Relaxed structures from a DFT study of Se on O's site in In2O3 (Ia-3)

They can include metastable forms and reference structures, such as a clean host or a free molecule. Learned potentials proposed many of the starting structures, and made any amorphous part.

A periodic cell (In32O47Se, charge +5, net moment 1 μB), relaxed in DD-RSH-CAM:
80
Lattice="0 0 -10.1568 0 10.1568 0 10.1568 0 0" pbc="T T T"
In 5.103 0.009 -10.151
In 10.144 0.007 -10.118
In 7.592 2.212 -10.101
In 0.014 5.075 -10.129
In 5.099 5.096 -10.141
In 2.597 7.92 -10.092
O 3.679 1.397 -9.277
O 6.506 3.746 -9.16
O 8.747 8.777 -9.232
O 1.42 6.437 -9.14
O 1.018 3.669 -8.829
O 6.068 6.502 -8.803
O 4.109 8.762 -8.792
O 6.428 0.967 -8.735
O 3.755 4.125 -8.737
O 8.792 5.985 -8.747
O 9.179 1.373 -8.65
O 1.29 9.24 -8.442
In 10.052 7.501 -8.074
In 5.127 2.602 -7.997
In 3.036 0.133 -7.753
In 7.897 10.04 -7.704
In 2.27 5.135 -7.644
In 7.278 5.062 -7.61
In 0.074 2.621 -7.305
In 5.085 7.594 -7.31
O 4.203 1.426 -6.494
O 3.777 6.091 -6.479
O 9.154 8.743 -6.481
O 6.352 9.168 -6.489
O 1.406 1.093 -6.413
O 6.063 3.692 -6.404
O 8.842 4.039 -6.431
O 0.993 6.782 -6.332
O 1.463 3.85 -6.075
O 6.532 6.421 -6.059
In 1.026 9.187 -6.054
O 3.363 8.911 -6.01
O 8.682 1.263 -5.69
In 2.759 2.361 -5.275
In 5.032 0.013 -5.059
In 0.019 5.137 -5.061
In 5.147 5.117 -5.059
In 7.572 7.952 -5.109
In 7.527 3.024 -5
In 2.699 7.138 -4.959
Se 9.569 0.642 -4.42
O 6.388 1.416 -4.078
O 3.726 3.783 -4.118
O 8.814 6.569 -4.053
O 1.386 8.803 -3.991
O 8.703 9.526 -3.779
O 3.509 1.039 -3.734
O 9.266 3.648 -3.695
O 4.198 6.48 -3.675
O 6.071 8.788 -3.727
O 6.464 4.186 -3.605
O 1.417 6.011 -3.643
In 5.053 2.603 -2.856
In 0.154 7.502 -2.77
In 2.927 5.077 -2.48
In 7.978 5.14 -2.49
In 7.096 0.09 -2.441
In 2.3 10.06 -2.448
In 5.125 7.61 -2.155
In 10.053 2.662 -2.011
O 8.768 0.986 -1.359
O 1.342 4.129 -1.386
O 6.444 6.076 -1.392
O 3.79 9.158 -1.377
O 5.992 1.482 -1.305
O 4.105 3.694 -1.34
O 9.222 6.495 -1.313
O 1.364 1.357 -1.176
O 1.025 8.732 -1.226
O 6.501 8.834 -0.956
O 8.69 3.778 -0.895
O 3.679 6.429 -0.943
In 2.561 2.926 -0.033
In 7.592 7.259 -0.009

A periodic cell (In32O47Se, charge +4), relaxed in DD-RSH-CAM:
80
Lattice="0 0 -10.1568 0 10.1568 0 10.1568 0 0" pbc="T T T"
In 5.111 0.007 -10.149
In 10.142 0.001 -10.111
In 7.597 2.207 -10.095
In 0.01 5.061 -10.138
In 5.095 5.095 -10.141
In 2.588 7.923 -10.091
O 3.679 1.39 -9.28
O 6.507 3.749 -9.162
O 8.739 8.784 -9.22
O 1.426 6.425 -9.147
O 1.014 3.668 -8.827
O 6.069 6.5 -8.8
O 4.118 8.754 -8.794
O 6.433 0.968 -8.729
O 3.752 4.12 -8.739
O 8.804 5.996 -8.748
O 9.182 1.381 -8.646
O 1.291 9.231 -8.5
In 10.082 7.518 -8.059
In 5.131 2.6 -7.998
In 3.021 0.114 -7.752
In 7.917 10.067 -7.669
In 2.262 5.131 -7.641
In 7.287 5.075 -7.605
In 0.065 2.62 -7.294
In 5.094 7.602 -7.301
O 1.476 1.125 -6.52
O 4.229 1.426 -6.496
O 3.782 6.093 -6.485
O 9.152 8.711 -6.498
O 6.358 9.177 -6.483
O 6.071 3.701 -6.407
O 8.847 4.063 -6.442
O 0.991 6.739 -6.333
O 1.463 3.845 -6.069
O 6.538 6.438 -6.049
O 3.365 8.927 -6.015
In 0.949 9.311 -5.931
O 8.675 1.304 -5.717
In 2.774 2.364 -5.297
In 5.024 0.008 -5.056
In 5.154 5.122 -5.057
In 0.012 5.15 -5.067
In 7.585 7.981 -5.091
In 7.545 3.005 -5.002
In 2.68 7.146 -4.976
Se 9.593 0.662 -4.394
O 6.374 1.408 -4.072
O 3.732 3.778 -4.125
O 8.808 6.584 -4.05
O 1.48 8.724 -3.956
O 3.488 1.04 -3.743
O 9.239 3.725 -3.689
O 4.185 6.473 -3.68
O 6.042 8.781 -3.726
O 8.687 9.499 -3.74
O 6.459 4.176 -3.609
O 1.406 5.991 -3.641
In 5.055 2.598 -2.859
In 0.143 7.506 -2.776
In 7.12 0.083 -2.45
In 2.913 5.069 -2.487
In 7.98 5.14 -2.499
In 2.298 10.052 -2.444
In 5.117 7.607 -2.159
In 10.023 2.62 -2.066
O 1.33 4.102 -1.398
O 6.444 6.074 -1.389
O 3.788 9.157 -1.37
O 8.754 0.979 -1.306
O 5.992 1.473 -1.31
O 4.098 3.691 -1.343
O 9.22 6.492 -1.311
O 1.357 1.349 -1.186
O 1.015 8.726 -1.229
O 6.5 8.827 -0.959
O 8.694 3.762 -0.907
O 3.675 6.426 -0.944
In 2.546 2.913 -0.038
In 7.601 7.264 -0.001

A periodic cell (In32O47Se, charge +3, net moment 1 μB), relaxed in DD-RSH-CAM:
80
Lattice="0 0 -10.1568 0 10.1568 0 10.1568 0 0" pbc="T T T"
In 7.604 7.265 -10.153
In 5.111 0.006 -10.145
In 10.146 -0.001 -10.113
In 7.6 2.209 -10.094
In 0.011 5.064 -10.136
In 5.094 5.097 -10.139
In 2.588 7.929 -10.094
O 3.678 1.387 -9.278
O 6.508 3.752 -9.163
O 1.431 6.424 -9.155
O 8.739 8.784 -9.212
O 1.015 3.667 -8.834
O 6.07 6.502 -8.798
O 4.124 8.754 -8.794
O 6.433 0.97 -8.726
O 3.751 4.12 -8.739
O 8.807 5.996 -8.744
O 9.177 1.385 -8.649
O 1.298 9.229 -8.543
In 10.097 7.519 -8.054
In 5.128 2.598 -7.998
In 3.014 0.105 -7.751
In 7.919 10.068 -7.666
In 2.258 5.13 -7.641
In 7.286 5.077 -7.605
In 0.063 2.625 -7.304
In 5.096 7.606 -7.294
O 1.468 1.128 -6.536
O 4.224 1.428 -6.495
O 3.786 6.089 -6.488
O 9.157 8.706 -6.491
O 6.369 9.178 -6.48
O 6.064 3.703 -6.408
O 8.838 4.056 -6.45
O 0.99 6.686 -6.345
O 1.462 3.837 -6.069
O 6.543 6.436 -6.047
O 3.394 8.92 -6.018
In 0.93 9.342 -5.902
O 8.659 1.303 -5.725
In 2.765 2.362 -5.289
In 5.025 0.004 -5.058
In 0.012 5.144 -5.074
In 5.152 5.127 -5.056
In 7.59 7.98 -5.086
In 7.538 3.007 -5.007
In 2.674 7.149 -4.988
Se 9.558 0.684 -4.369
O 6.376 1.409 -4.068
O 3.734 3.781 -4.124
O 8.809 6.583 -4.045
O 1.484 8.722 -3.956
O 3.497 1.04 -3.743
O 9.235 3.732 -3.693
O 4.18 6.479 -3.684
O 6.047 8.777 -3.722
O 8.678 9.493 -3.729
O 6.454 4.175 -3.608
O 1.406 5.989 -3.642
In 5.05 2.595 -2.856
In 0.151 7.497 -2.769
In 2.916 5.07 -2.491
In 7.976 5.141 -2.502
In 7.119 0.081 -2.443
In 2.3 10.058 -2.445
In 5.119 7.607 -2.161
In 10.033 2.623 -2.073
O 1.333 4.11 -1.398
O 6.444 6.074 -1.388
O 3.795 9.159 -1.373
O 8.754 0.978 -1.305
O 5.991 1.475 -1.305
O 4.1 3.692 -1.34
O 9.216 6.489 -1.306
O 1.36 1.352 -1.182
O 1.017 8.723 -1.24
O 6.502 8.826 -0.953
O 8.695 3.763 -0.912
O 3.678 6.428 -0.946
In 2.547 2.91 -0.04

A periodic cell (In32O47Se, charge +2), relaxed in DD-RSH-CAM:
80
Lattice="0 0 -10.1568 0 10.1568 0 10.1568 0 0" pbc="T T T"
In 5.084 5.084 -10.156
In 7.543 2.152 -10.128
In 2.635 2.898 -10.117
In 0.021 5.16 -10.117
In 7.599 7.271 -10.138
In 2.579 7.923 -10.111
In 10.152 10.038 -10.098
In 5.095 10.127 -10.137
O 3.694 1.338 -9.167
O 6.489 3.72 -9.193
O 1.436 6.428 -9.15
O 8.723 8.779 -9.151
O 9.202 1.409 -8.856
O 0.967 3.632 -8.874
O 6.054 6.487 -8.805
O 4.107 8.734 -8.789
O 6.415 0.95 -8.739
O 3.76 4.115 -8.735
O 8.817 6.058 -8.735
O 1.35 9.147 -8.708
In 5.1 2.538 -7.985
In 10.153 7.606 -7.956
In 2.244 5.119 -7.647
In 7.272 5.081 -7.639
In 2.887 10.143 -7.618
In 7.916 10.119 -7.64
In 0.002 2.535 -7.336
In 5.083 7.614 -7.267
O 1.366 0.985 -6.486
O 6.027 3.681 -6.452
O 8.813 4.096 -6.543
O 3.753 6.077 -6.485
O 6.403 9.162 -6.48
O 4.169 1.404 -6.449
O 1.01 6.572 -6.424
O 9.129 8.669 -6.435
O 8.684 1.31 -6.15
O 1.459 3.805 -6.169
O 6.516 6.412 -6.048
O 3.646 8.825 -6.031
In 2.714 2.335 -5.27
In 7.527 2.823 -5.212
In 0.009 5.173 -5.215
In 10.092 10.041 -5.213
In 5.122 5.119 -5.07
In 2.564 7.296 -5.061
In 7.578 7.933 -5.055
In 5.051 10.127 -5.064
O 6.431 1.333 -4.117
O 3.761 3.765 -4.129
O 8.748 6.341 -4.094
O 1.392 8.924 -4.07
O 9.337 3.474 -4.019
Se 0.401 2.184 -3.893
O 3.55 1.022 -3.685
O 6.553 4.075 -3.69
O 1.35 6.072 -3.688
O 4.111 6.5 -3.718
O 6.029 8.74 -3.716
O 8.788 9.13 -3.674
In 5.089 2.543 -2.886
In 10.154 7.607 -2.877
In 2.882 5.082 -2.54
In 7.93 5.124 -2.507
In 7.27 10.137 -2.533
In 2.292 10.035 -2.447
In 5.095 7.594 -2.179
In 0.018 2.509 -1.493
O 6.032 1.39 -1.365
O 4.12 3.667 -1.369
O 6.415 6.051 -1.405
O 3.786 9.133 -1.376
O 8.776 0.895 -1.291
O 1.38 4.152 -1.307
O 9.175 6.501 -1.341
O 1.006 8.681 -1.322
O 8.667 3.778 -0.96
O 3.665 6.406 -0.964
O 6.507 8.799 -0.965
O 1.531 1.227 -0.895

A periodic cell (In32O47Se), relaxed in DD-RSH-CAM:
80
Lattice="0 0 -10.1568 0 10.1568 0 10.1568 0 0" pbc="T T T"
In 7.568 2.173 -10.121
In 2.54 2.891 -10.125
In 10.145 5.139 -10.108
In 0.004 10.145 -10.144
O 3.692 1.345 -9.196
O 6.473 3.733 -9.174
O 1.425 6.428 -9.173
O 8.738 8.807 -9.198
O 6.407 0.955 -8.753
O 9.169 1.415 -8.825
O 0.948 3.677 -8.812
O 6.052 6.485 -8.814
O 4.115 8.726 -8.836
O 1.347 9.14 -8.757
O 3.73 4.107 -8.741
O 8.795 6.065 -8.719
In 5.103 2.549 -7.99
In 0.006 7.595 -7.982
In 2.908 10.125 -7.668
In 7.932 10.148 -7.653
In 2.193 5.091 -7.627
In 7.279 5.065 -7.605
In 0.011 2.514 -7.291
In 5.078 7.606 -7.284
O 1.382 0.943 -6.619
O 4.191 1.386 -6.483
O 8.829 4.083 -6.477
O 3.746 6.046 -6.504
O 9.126 8.658 -6.487
O 6.424 9.16 -6.504
O 6.065 3.654 -6.424
O 0.97 6.496 -6.423
O 8.711 1.305 -6.131
O 1.463 3.756 -6.124
O 6.498 6.411 -6.06
O 3.676 8.801 -6.073
In 2.758 2.29 -5.28
In 10.132 9.97 -5.267
In 7.651 2.869 -5.062
In 0.009 5.057 -5.063
In 5.108 5.091 -5.076
In 2.555 7.245 -5.093
In 7.592 7.936 -5.071
In 5.111 10.13 -5.08
O 6.541 1.337 -4.106
O 3.72 3.757 -4.133
O 8.748 6.442 -4.12
O 1.414 8.749 -4.15
Se 0.831 1.641 -3.82
O 3.811 0.957 -3.695
O 9.107 3.762 -3.66
O 6.407 4.107 -3.657
O 1.354 6.014 -3.663
O 4.107 6.494 -3.732
O 6.053 8.724 -3.73
O 8.796 9.147 -3.692
In 5.095 2.535 -2.891
In 0.001 7.61 -2.898
In 7.298 0 -2.551
In 7.927 5.13 -2.553
In 2.88 5.062 -2.541
In 2.256 10.107 -2.518
In 5.081 7.608 -2.201
In 10.032 2.689 -1.869
O 6.038 1.413 -1.351
O 4.09 3.663 -1.357
O 6.41 6.061 -1.411
O 0.992 8.727 -1.359
O 3.745 9.163 -1.417
O 8.763 0.982 -1.346
O 1.335 4.177 -1.327
O 9.171 6.516 -1.34
O 3.661 6.421 -0.978
O 6.493 8.813 -0.985
O 1.403 1.355 -0.856
O 8.646 3.812 -0.845
In 5.068 5.08 -0.004
In 7.604 7.282 0.001
In 2.541 7.944 -0.007
In 5.081 10.153 -0.02

A periodic cell (In32O47Se, charge +1, net moment 1 μB), relaxed in DD-RSH-CAM:
80
Lattice="0 0 -10.1568 0 10.1568 0 10.1568 0 0" pbc="T T T"
In 7.598 7.277 -10.151
In 7.552 2.161 -10.123
In 2.576 2.894 -10.125
In 0.003 5.148 -10.106
In 10.152 10.106 -10.127
O 3.686 1.343 -9.191
O 6.48 3.726 -9.18
O 1.429 6.434 -9.17
O 8.731 8.793 -9.186
O 6.402 0.948 -8.756
O 9.177 1.41 -8.84
O 0.958 3.66 -8.837
O 6.056 6.484 -8.812
O 4.109 8.729 -8.827
O 3.745 4.11 -8.745
O 8.806 6.058 -8.722
O 1.345 9.145 -8.748
In 5.102 2.543 -7.994
In 0.003 7.599 -7.975
In 2.901 10.129 -7.657
In 7.915 10.125 -7.658
In 2.224 5.113 -7.646
In 7.281 5.066 -7.616
In 0.012 2.515 -7.31
In 5.08 7.608 -7.284
O 1.378 0.953 -6.58
O 4.183 1.394 -6.472
O 8.832 4.076 -6.483
O 3.756 6.059 -6.498
O 9.126 8.654 -6.468
O 6.412 9.153 -6.495
O 6.057 3.658 -6.435
O 0.993 6.529 -6.424
O 8.692 1.29 -6.153
O 1.484 3.782 -6.16
O 6.511 6.406 -6.059
O 3.662 8.81 -6.064
In 2.749 2.314 -5.285
In 10.111 9.995 -5.251
In 7.602 2.829 -5.134
In 0.037 5.092 -5.129
In 5.125 5.103 -5.075
In 2.565 7.274 -5.082
In 7.586 7.921 -5.065
In 5.077 10.121 -5.074
O 6.486 1.329 -4.114
O 3.752 3.759 -4.136
O 8.751 6.37 -4.104
O 1.411 8.84 -4.118
Se 0.631 1.892 -3.917
O 3.69 0.981 -3.698
O 9.203 3.633 -3.742
O 6.492 4.088 -3.672
O 1.356 6.044 -3.676
O 4.112 6.494 -3.729
O 6.043 8.727 -3.729
O 8.792 9.124 -3.689
In 5.092 2.536 -2.89
In 0.001 7.606 -2.889
In 2.885 5.071 -2.543
In 7.935 5.118 -2.519
In 2.237 10.117 -2.502
In 7.283 10.146 -2.549
In 5.079 7.608 -2.194
In 10.093 2.61 -1.715
O 6.033 1.404 -1.361
O 4.101 3.665 -1.366
O 6.411 6.058 -1.412
O 0.988 8.726 -1.357
O 3.741 9.167 -1.418
O 8.765 0.951 -1.329
O 1.35 4.167 -1.32
O 9.175 6.506 -1.339
O 3.661 6.418 -0.977
O 6.493 8.808 -0.982
O 1.445 1.31 -0.888
O 8.653 3.801 -0.885
In 5.076 5.084 -0.004
In 2.551 7.945 0
In 5.076 10.143 -0.017

A periodic cell (In32O47Se, charge +5, atomic moments summing to 0.8 μB), relaxed in r2SCAN:
80
Lattice="0 0 -10.1568 0 10.1568 0 10.1568 0 0" pbc="T T T"
In 5.119 0.006 -10.146
In 10.153 0.015 -10.105
In 7.604 2.216 -10.105
In 0.012 5.062 -10.141
In 5.099 5.093 -10.143
In 2.593 7.928 -10.086
O 3.675 1.393 -9.299
O 6.518 3.756 -9.174
O 1.422 6.429 -9.153
O 8.733 8.791 -9.23
O 1.011 3.653 -8.837
O 6.058 6.514 -8.806
O 4.114 8.761 -8.79
O 6.424 0.971 -8.715
O 9.174 1.386 -8.657
O 3.755 4.127 -8.728
O 8.79 5.96 -8.747
O 1.282 9.246 -8.453
In 10.04 7.494 -8.081
In 5.122 2.6 -8.003
In 3.03 0.147 -7.754
In 7.893 10.053 -7.676
In 2.265 5.138 -7.645
In 7.268 5.061 -7.61
In 0.053 2.623 -7.298
In 5.082 7.602 -7.3
O 4.203 1.436 -6.485
O 3.78 6.085 -6.482
O 9.135 8.723 -6.469
O 6.339 9.183 -6.483
O 1.396 1.106 -6.416
O 6.046 3.674 -6.403
O 8.828 4.053 -6.444
O 0.985 6.775 -6.334
O 1.449 3.866 -6.067
O 6.544 6.419 -6.052
In 1.012 9.183 -6.056
O 3.357 8.919 -6.005
O 8.709 1.256 -5.715
In 2.742 2.383 -5.269
In 5.015 0.008 -5.055
In 5.151 5.115 -5.056
In 0.005 5.157 -5.075
In 7.575 7.962 -5.096
In 7.527 2.996 -5.014
In 2.696 7.14 -4.947
Se 9.634 0.653 -4.395
O 6.403 1.395 -4.091
O 3.709 3.8 -4.112
O 8.797 6.565 -4.049
O 1.404 8.81 -3.98
O 3.511 1.054 -3.727
O 9.272 3.634 -3.729
O 4.213 6.487 -3.674
O 6.066 8.777 -3.725
O 8.748 9.487 -3.747
O 6.458 4.171 -3.598
O 1.396 6.017 -3.632
In 5.053 2.592 -2.855
In 0.132 7.529 -2.758
In 2.925 5.083 -2.483
In 7.978 5.131 -2.499
In 7.123 0.081 -2.45
In 2.307 10.069 -2.442
In 5.131 7.609 -2.148
In 10.065 2.648 -2.048
O 8.79 0.97 -1.379
O 1.338 4.13 -1.418
O 6.438 6.06 -1.402
O 3.807 9.165 -1.381
O 6.004 1.489 -1.301
O 4.113 3.683 -1.334
O 9.219 6.506 -1.301
O 1.379 1.358 -1.158
O 1.017 8.737 -1.216
O 8.685 3.773 -0.914
O 3.667 6.428 -0.937
O 6.527 8.835 -0.95
In 2.556 2.924 -0.041
In 7.593 7.255 -0.003
